Relaxed structures: In3Te4

In In3Te4, one In atom in 12 (site 2 of 2) was replaced by Mg, Ti or Au. All runs used one cell of 28 atoms, in which the atoms and the lattice relaxed.

Mg substituting for In (site 2 of 2) in In3Te4 (R-3m), 1 in 12, relaxed in r2SCAN+D3(BJ):
{"group": "R3m", "cell": {"a": 8.546, "c": 41.057}, "sites": [["In", "3a", 0, 0, 0.0002], ["In", "3a", 0, 0, 0.4257], ["In", "9b", 0.1672, 0.3344, 0.3329], ["In", "9b", 0.1673, 0.3345, 0.7594], ["In", "9b", 0.17, 0.34, 0.905], ["Mg", "3a", 0, 0, 0.577], ["Te", "3a", 0, 0, 0.1281], ["Te", "3a", 0, 0, 0.291], ["Te", "3a", 0, 0, 0.7092], ["Te", "3a", 0, 0, 0.8725], ["Te", "9b", 0.0001, 0.5, 0.2912], ["Te", "9b", 0.1667, 0.3334, 0.4613], ["Te", "9b", 0.1672, 0.3344, 0.0427], ["Te", "9b", 0.1727, 0.3454, 0.2063]]}

Mg substituting for In (site 2 of 2) in In3Te4 (R-3m), 1 in 12, relaxed in rVV10:
{"group": "R3m", "cell": {"a": 8.774, "c": 40.51}, "sites": [["In", "3a", 0, 0, 0.4281], ["In", "3a", 0, 0, 0.9997], ["In", "9b", 0.1673, 0.3347, 0.3329], ["In", "9b", 0.1677, 0.3354, 0.7621], ["In", "9b", 0.1693, 0.3385, 0.903], ["Mg", "3a", 0, 0, 0.574], ["Te", "3a", 0, 0, 0.1323], ["Te", "3a", 0, 0, 0.2896], ["Te", "3a", 0, 0, 0.7107], ["Te", "3a", 0, 0, 0.8683], ["Te", "9b", 0.0005, 0.5003, 0.132], ["Te", "9b", 0.0028, 0.5014, 0.2893], ["Te", "9b", 0.1673, 0.3345, 0.044], ["Te", "9b", 0.1728, 0.3456, 0.2026]]}

Mg substituting for In (site 2 of 2) in In3Te4 (R-3m), 1 in 12, relaxed in HSE06+D3(BJ):
{"group": "R3m", "cell": {"a": 8.429, "c": 39.581}, "sites": [["In", "3a", 0, 0, 0.5001], ["In", "3a", 0, 0, 0.9274], ["In", "9b", 0.1674, 0.3347, 0.8328], ["In", "9b", 0.1676, 0.3353, 0.2611], ["In", "9b", 0.1699, 0.3399, 0.4034], ["Mg", "3a", 0, 0, 0.076], ["Te", "3a", 0, 0, 0.2102], ["Te", "3a", 0, 0, 0.3696], ["Te", "3a", 0, 0, 0.6312], ["Te", "3a", 0, 0, 0.7899], ["Te", "9b", 0.1667, 0.3334, 0.9641], ["Te", "9b", 0.1669, 0.3338, 0.1233], ["Te", "9b", 0.1672, 0.3344, 0.5436], ["Te", "9b", 0.1734, 0.3468, 0.7035]]}

Ti substituting for In (site 2 of 2) in In3Te4 (R-3m), 1 in 12, relaxed in r2SCAN+D3(BJ):
{"group": "R3m", "cell": {"a": 8.541, "c": 40.698}, "sites": [["In", "3a", 0, 0, 0.4989], ["In", "3a", 0, 0, 0.9244], ["In", "9b", 0.0015, 0.5007, 0.4999], ["In", "9b", 0.005, 0.5025, 0.0747], ["In", "9b", 0.1668, 0.3336, 0.2598], ["Te", "3a", 0, 0, 0.2092], ["Te", "3a", 0, 0, 0.3701], ["Te", "3a", 0, 0, 0.629], ["Te", "3a", 0, 0, 0.7904], ["Te", "9b", 0.0029, 0.5015, 0.6283], ["Te", "9b", 0.0176, 0.5088, 0.7883], ["Te", "9b", 0.1672, 0.3344, 0.5425], ["Te", "9b", 0.1782, 0.3564, 0.7073], ["Ti", "3a", 0, 0, 0.0754]]}

Ti substituting for In (site 2 of 2) in In3Te4 (R-3m), 1 in 12, relaxed in rVV10:
{"group": "R3m", "cell": {"a": 8.751, "c": 40.599}, "sites": [["In", "3a", 0, 0, 0.0016], ["In", "3a", 0, 0, 0.5736], ["In", "9b", 0.0014, 0.5007, 0.5712], ["In", "9b", 0.1673, 0.3345, 0.3332], ["In", "9b", 0.169, 0.338, 0.7608], ["Te", "3a", 0, 0, 0.1335], ["Te", "3a", 0, 0, 0.2896], ["Te", "3a", 0, 0, 0.7107], ["Te", "3a", 0, 0, 0.8674], ["Te", "9b", 0.0005, 0.5002, 0.2897], ["Te", "9b", 0.0279, 0.5139, 0.129], ["Te", "9b", 0.168, 0.336, 0.2018], ["Te", "9b", 0.1782, 0.3564, 0.0467], ["Ti", "3a", 0, 0, 0.4267]]}

Ti substituting for In (site 2 of 2) in In3Te4 (R-3m), 1 in 12, relaxed in HSE06+D3(BJ):
{"group": "R3m", "cell": {"a": 8.415, "c": 39.36}, "sites": [["In", "3a", 0, 0, 0.0742], ["In", "3a", 0, 0, 0.5015], ["In", "9b", 0.001, 0.5005, 0.0719], ["In", "9b", 0.1675, 0.335, 0.8334], ["In", "9b", 0.1689, 0.3378, 0.2602], ["Te", "3a", 0, 0, 0.2108], ["Te", "3a", 0, 0, 0.368], ["Te", "3a", 0, 0, 0.6325], ["Te", "3a", 0, 0, 0.7899], ["Te", "9b", 0.0011, 0.5006, 0.7898], ["Te", "9b", 0.0246, 0.5123, 0.6288], ["Te", "9b", 0.1681, 0.3362, 0.7024], ["Te", "9b", 0.1759, 0.3518, 0.546], ["Ti", "3a", 0, 0, 0.9257]]}

Au substituting for In (site 2 of 2) in In3Te4 (R-3m), 1 in 12, relaxed in r2SCAN+D3(BJ):
{"group": "R3m", "cell": {"a": 8.519, "c": 40.629}, "sites": [["Au", "3a", 0, 0, 0.9207], ["In", "3a", 0, 0, 0.075], ["In", "3a", 0, 0, 0.502], ["In", "9b", 0.0014, 0.5007, 0.5005], ["In", "9b", 0.0018, 0.5009, 0.9282], ["In", "9b", 0.0025, 0.5012, 0.0729], ["Te", "3a", 0, 0, 0.2093], ["Te", "3a", 0, 0, 0.369], ["Te", "3a", 0, 0, 0.63], ["Te", "3a", 0, 0, 0.7905], ["Te", "9b", 0.0195, 0.5097, 0.6268], ["Te", "9b", 0.1673, 0.3346, 0.124], ["Te", "9b", 0.1679, 0.3358, 0.7046], ["Te", "9b", 0.1691, 0.3383, 0.5442]]}

Au substituting for In (site 2 of 2) in In3Te4 (R-3m), 1 in 12, relaxed in rVV10:
{"group": "R3m", "cell": {"a": 8.772, "c": 39.896}, "sites": [["Au", "3a", 0, 0, 0.9236], ["In", "3a", 0, 0, 0.073], ["In", "3a", 0, 0, 0.5027], ["In", "9b", 0.0022, 0.5011, 0.9302], ["In", "9b", 0.0024, 0.5012, 0.5001], ["In", "9b", 0.0047, 0.5023, 0.0701], ["Te", "3a", 0, 0, 0.2109], ["Te", "3a", 0, 0, 0.3627], ["Te", "3a", 0, 0, 0.6338], ["Te", "3a", 0, 0, 0.7885], ["Te", "9b", 0.0192, 0.5096, 0.6314], ["Te", "9b", 0.1684, 0.3368, 0.7005], ["Te", "9b", 0.1684, 0.3369, 0.1226], ["Te", "9b", 0.1711, 0.3422, 0.5467]]}

Au substituting for In (site 2 of 2) in In3Te4 (R-3m), 1 in 12, relaxed in HSE06+D3(BJ):
{"group": "R3m", "cell": {"a": 8.415, "c": 38.999}, "sites": [["Au", "3a", 0, 0, 0.9229], ["In", "3a", 0, 0, 0.0735], ["In", "3a", 0, 0, 0.5026], ["In", "9b", 0.0028, 0.5014, 0.5005], ["In", "9b", 0.0039, 0.5019, 0.9303], ["In", "9b", 0.0046, 0.5023, 0.0707], ["Te", "3a", 0, 0, 0.2103], ["Te", "3a", 0, 0, 0.3646], ["Te", "3a", 0, 0, 0.6327], ["Te", "3a", 0, 0, 0.789], ["Te", "9b", 0.0188, 0.5094, 0.6303], ["Te", "9b", 0.1677, 0.3354, 0.1228], ["Te", "9b", 0.1681, 0.3362, 0.7015], ["Te", "9b", 0.1687, 0.3373, 0.5453]]}
